Relaxed structures: Fe3O4

Biaxial strain was applied to Fe3O4 in the (001) plane. Positive strain is tensile. The atoms and the rest of the lattice relaxed, so that the only stress is the imposed one.

Fe3O4 (Fd-3m), -2.4% biaxial strain in the (001) plane, spin-polarized, not the ground state, relaxed in PBE (VASP):
{"group": "I4_1/amd", "origin": 2, "cell": {"a": 5.878, "c": 8.778}, "sites": [["Fe", "4b", 0, 0.25, 0.375], ["Fe", "8c", 0, 0, 0], ["O", "16h", 0, 0.0126, 0.7556]]}

Fe3O4 (Fd-3m), -1.2% biaxial strain in the (001) plane, spin-polarized, not the ground state, relaxed in PBE (VASP):
{"group": "I4_1/amd", "origin": 2, "cell": {"a": 5.95, "c": 8.652}, "sites": [["Fe", "4b", 0, 0.25, 0.375], ["Fe", "8c", 0, 0, 0], ["O", "16h", 0, 0.0122, 0.7562]]}

Fe3O4 (Fd-3m), +1.2% biaxial strain in the (001) plane, spin-polarized, not the ground state, relaxed in PBE (VASP):
{"group": "I4_1/amd", "origin": 2, "cell": {"a": 6.094, "c": 8.381}, "sites": [["Fe", "4b", 0, 0.25, 0.375], ["Fe", "8c", 0, 0, 0], ["O", "16h", 0, 0.0136, 0.7551]]}

Fe3O4 (Fd-3m), +2.4% biaxial strain in the (001) plane, spin-polarized, not the ground state, relaxed in PBE (VASP):
{"group": "I4_1/amd", "origin": 2, "cell": {"a": 6.167, "c": 8.245}, "sites": [["Fe", "4b", 0, 0.25, 0.375], ["Fe", "8c", 0, 0, 0], ["O", "16h", 0, 0.0154, 0.7529]]}

Fe3O4 (Fd-3m), +2.4% biaxial strain in the (001) plane, other dimensions held, spin-polarized, not the ground state, relaxed in PBE (VASP):
{"group": "I4_1/amd", "origin": 2, "cell": {"a": 6.167, "c": 8.518}, "sites": [["Fe", "4b", 0, 0.25, 0.375], ["Fe", "8c", 0, 0, 0], ["O", "16h", 0, 0.0142, 0.755]]}
